Crystal record: Ga3AlP2Bi2 (R3m)

This crystal was built from Ga3AlP2As2 (R3m; itself made from GaAs by substitution) by replacing As by Bi.

We optimised the atoms and lattice with plane-wave r2SCAN in our DFT code, keeping the symmetry. For comparison we relaxed it with PBEsol (our DFT code), the machine-learned potential PET-OMat-S and SG4 (VASP).

Computing times, on virtual CPUs of a shared AMD EPYC server
Method | k-points | One run
r2SCAN (our DFT code) | 11×11×11 | 3.8 min on 1 CPU
r2SCAN (VASP) | 11×11×11 | not given
PBEsol (our DFT code) | 11×11×11 | 2.2 min on 1 CPU
SG4 (VASP) | 11×11×11 | not given
r2SCAN+SOC (our DFT code) | 11×11×11 | 2 min on 4 CPUs
HSE06 (our DFT code) | 10×10×10 | 76 s on 16 CPUs
PET-OMat-S | n/a | under 1 s on 1 CPU
One run is the wall time to compute the 8-atom cell from scratch, at fixed geometry with those k-points, plus any analysis of its bands, orbitals and charges, which differs between methods.

The formation energy's elemental references include orthorhombic P. SG4 is a GGA for solids, built on the semiclassical atom's expansion to fourth order. The density of states is a broadened average over interpolated bands, and can be 20% or more from the value at the Fermi level itself.

The crystal is trigonal (R3m). Its primitive cell in fractional coordinates:
a, b, c = 4.176, 4.176, 13.926 Å; α, β, γ = 98.62°, 98.62°, 60°
Al 0.7402 0.7402 0.2207
P 0.9419 0.9419 0.8256
P 0.6829 0.6829 0.0486
Ga 0.9995 0.9995 0.9986
Ga 0.2594 0.2594 0.7783
Ga 0.4995 0.4995 0.4986
Bi 0.1926 0.1926 0.5778
Bi 0.434 0.434 0.3019

Property | Method and value
Formation energy (eV/atom) | r2SCAN gives −0.144, PBEsol gives −0.052, PET-OMat-S gives −0.064, SG4 gives −0.003
Volume per atom (Å³) | r2SCAN gives 25.89, PBEsol gives 25.65, PET-OMat-S gives 26.94, SG4 gives 25.44
Bulk modulus (GPa) | PBEsol gives 55, PET-OMat-S gives 48
Density of states at E_F (states/eV per atom) | r2SCAN gives 0.08, PBEsol gives 0.09, SG4 gives 0.10
Shear modulus (GPa) | PBEsol gives 26, PET-OMat-S gives 23
Debye temperature from elasticity (K) | PBEsol gives 240, PET-OMat-S gives 227
Highest phonon at Γ (cm⁻¹) | PBEsol gives 415, PET-OMat-S gives 403

It has no band gap in r2SCAN. It has none in HSE06 either.

At 0 K, PBEsol finds no imaginary vibration at the zone centre.